Computed properties of Sr2PdAl (R3m)

The starting structure is a calculated one from the Alexandria database (agm003625761).

We optimised the atoms and lattice with plane-wave r2SCAN in our DFT code, keeping the symmetry. For comparison we relaxed it with the hybrid HSE06 (our DFT code), PBEsol (our DFT code) and the machine-learned potential PET-OMat-S.

Computing times, on virtual CPUs of a shared AMD EPYC server
Method | k-points | One run
r2SCAN (our DFT code) | 10×10×10 | 90 s on 1 CPU
r2SCAN (VASP) | 10×10×10 | not given
PBEsol (our DFT code) | 10×10×10 | 45 s on 1 CPU
MS2 (VASP) | 10×10×10 | not given
HSE06 (our DFT code) | 8×8×8 | 56 s on 6 CPUs
PET-OMat-S | n/a | under 1 s on 1 CPU
One run is the wall time to compute the 4-atom cell from scratch, at fixed geometry with those k-points, plus any analysis of its bands, orbitals and charges, which differs between methods.

The Fermi velocity is from interpolated bands, which at times puts it 10 to 20% too low. HSE06 tends to make a metal's bands too wide and its moments too large, so a GGA is often nearer to measurement. The density of states is a broadened average over interpolated bands, and can be 20% or more from the value at the Fermi level itself.

Property | r2SCAN | HSE06 | PBEsol | PET-OMat-S
Formation energy (eV/atom) | −0.498 | −0.527 | −0.456 | −0.494
Volume per atom (Å³) | 34.63 | 34.85 | 33.12 | 34.81
Bulk modulus (GPa) | 24 | 23 | 24 | 37
Density of states at E_F (states/eV per atom) | 0.79 | 0.68 | 0.80 | n/a
Shear modulus (GPa) | 7 | 5 | 6 | 10
Debye temperature from elasticity (K) | 139 | 123 | 135 | 166
Highest phonon at Γ (cm⁻¹) | n/a | 262 | 283 | 269
Mean Fermi velocity (10⁵ m/s) | 4.3 | 4.9 | 4.1 | n/a

It has no band gap in r2SCAN. It has none in HSE06 either.

At 0 K, PBEsol finds no imaginary vibration at the zone centre, though local-orbital LDA in the program SIESTA finds almost no stiffness against one strain.

data_Sr2PdAl
_symmetry_space_group_name_H-M 'R3m'
_symmetry_Int_Tables_number 160
_cell_length_a 4.381
_cell_length_b 4.381
_cell_length_c 24.996
_cell_angle_alpha 90
_cell_angle_beta 90
_cell_angle_gamma 120
loop_
_atom_site_label
_atom_site_fract_x
_atom_site_fract_y
_atom_site_fract_z
Al1 0 0 0.7545
Sr1 0 0 0.0006
Sr2 0 0 0.175
Pd1 0 0 0.421